Relaxed structures: Cu3AsSe4

In Cu3AsSe4 at 0.5 GPa, every Se atom was replaced by S or Te. Each began in the structure of Cu3AsSe4, and the atoms and the lattice relaxed at 0.5 GPa within its symmetry.

Cu3AsSe4 (P-43m), at 0.5 GPa, relaxed in PBEsol+D3(BJ) (Quantum ESPRESSO):
{"group": "P-43m", "cell": {"a": 5.446}, "sites": [["As", "1a", 0, 0, 0], ["Cu", "3c", 0, 0.5, 0.5], ["Se", "4e", 0.2609, 0.2609, 0.2609]]}

Cu3AsSe4 (P-43m), at 0.5 GPa, relaxed in LAK (VASP):
{"group": "P-43m", "cell": {"a": 5.644}, "sites": [["As", "1a", 0, 0, 0], ["Cu", "3c", 0, 0.5, 0.5], ["Se", "4e", 0.2548, 0.2548, 0.2548]]}

Cu3AsSe4 (P-43m), at 0.5 GPa, relaxed in mBEEF (VASP):
{"group": "P-43m", "cell": {"a": 5.555}, "sites": [["As", "1a", 0, 0, 0], ["Cu", "3c", 0, 0.5, 0.5], ["Se", "4e", 0.2555, 0.2555, 0.2555]]}

Cu3AsSe4 (P-43m), at 0.5 GPa, relaxed in LDA (SIESTA):
{"group": "P-43m", "cell": {"a": 5.524}, "sites": [["As", "1a", 0, 0, 0], ["Cu", "3c", 0, 0.5, 0.5], ["Se", "4e", 0.2616, 0.2616, 0.2616]]}

Cu3AsS4 (P-43m), at 0.5 GPa, relaxed in r2SCAN (our DFT code):
{"group": "P-43m", "cell": {"a": 5.251}, "sites": [["As", "1a", 0, 0, 0], ["Cu", "3c", 0, 0.5, 0.5], ["S", "4e", 0.2528, 0.2528, 0.2528]]}

Cu3AsS4 (P-43m), at 0.5 GPa, relaxed in PBEsol (our DFT code):
{"group": "P-43m", "cell": {"a": 5.217}, "sites": [["As", "1a", 0, 0, 0], ["Cu", "3c", 0, 0.5, 0.5], ["S", "4e", 0.2563, 0.2563, 0.2563]]}

Cu3AsS4 (P-43m), at 0.5 GPa, relaxed in PBEsol+D3(BJ) (Quantum ESPRESSO):
{"group": "P-43m", "cell": {"a": 5.164}, "sites": [["As", "1a", 0, 0, 0], ["Cu", "3c", 0, 0.5, 0.5], ["S", "4e", 0.2568, 0.2568, 0.2568]]}

Cu3AsS4 (P-43m), at 0.5 GPa, relaxed in HSE06 (our DFT code):
{"group": "P-43m", "cell": {"a": 5.271}, "sites": [["As", "1a", 0, 0, 0], ["Cu", "3c", 0, 0.5, 0.5], ["S", "4e", 0.2436, 0.2436, 0.2436]]}

Cu3AsS4 (P-43m), at 0.5 GPa, relaxed in LDA (SIESTA):
{"group": "P-43m", "cell": {"a": 5.205}, "sites": [["As", "1a", 0, 0, 0], ["Cu", "3c", 0, 0.5, 0.5], ["S", "4e", 0.2588, 0.2588, 0.2588]]}

Cu3AsTe4 (P-43m), at 0.5 GPa, relaxed in r2SCAN (our DFT code):
{"group": "P-43m", "cell": {"a": 5.947}, "sites": [["As", "1a", 0, 0, 0], ["Cu", "3c", 0, 0.5, 0.5], ["Te", "4e", 0.2627, 0.2627, 0.2627]]}

Cu3AsTe4 (P-43m), at 0.5 GPa, relaxed in PBEsol (our DFT code):
{"group": "P-43m", "cell": {"a": 5.898}, "sites": [["As", "1a", 0, 0, 0], ["Cu", "3c", 0, 0.5, 0.5], ["Te", "4e", 0.2643, 0.2643, 0.2643]]}

Cu3AsTe4 (P-43m), at 0.5 GPa, relaxed in PBEsol+D3(BJ) (Quantum ESPRESSO):
{"group": "P-43m", "cell": {"a": 5.848}, "sites": [["As", "1a", 0, 0, 0], ["Cu", "3c", 0, 0.5, 0.5], ["Te", "4e", 0.2644, 0.2644, 0.2644]]}

Cu3AsTe4 (P-43m), at 0.5 GPa, relaxed in LAK (VASP):
{"group": "P-43m", "cell": {"a": 6.065}, "sites": [["As", "1a", 0, 0, 0], ["Cu", "3c", 0, 0.5, 0.5], ["Te", "4e", 0.2605, 0.2605, 0.2605]]}

Cu3AsTe4 (P-43m), at 0.5 GPa, relaxed in mBEEF (VASP):
{"group": "P-43m", "cell": {"a": 5.913}, "sites": [["As", "1a", 0, 0, 0], ["Cu", "3c", 0, 0.5, 0.5], ["Te", "4e", 0.2625, 0.2625, 0.2625]]}

Cu3AsTe4 (P-43m), at 0.5 GPa, relaxed in HSE06 (our DFT code):
{"group": "P-43m", "cell": {"a": 5.959}, "sites": [["As", "1a", 0, 0, 0], ["Cu", "3c", 0, 0.5, 0.5], ["Te", "4e", 0.2582, 0.2582, 0.2582]]}

Cu3AsTe4 (P-43m), at 0.5 GPa, relaxed in LDA (SIESTA):
{"group": "P-43m", "cell": {"a": 5.909}, "sites": [["As", "1a", 0, 0, 0], ["Cu", "3c", 0, 0.5, 0.5], ["Te", "4e", 0.2646, 0.2646, 0.2646]]}
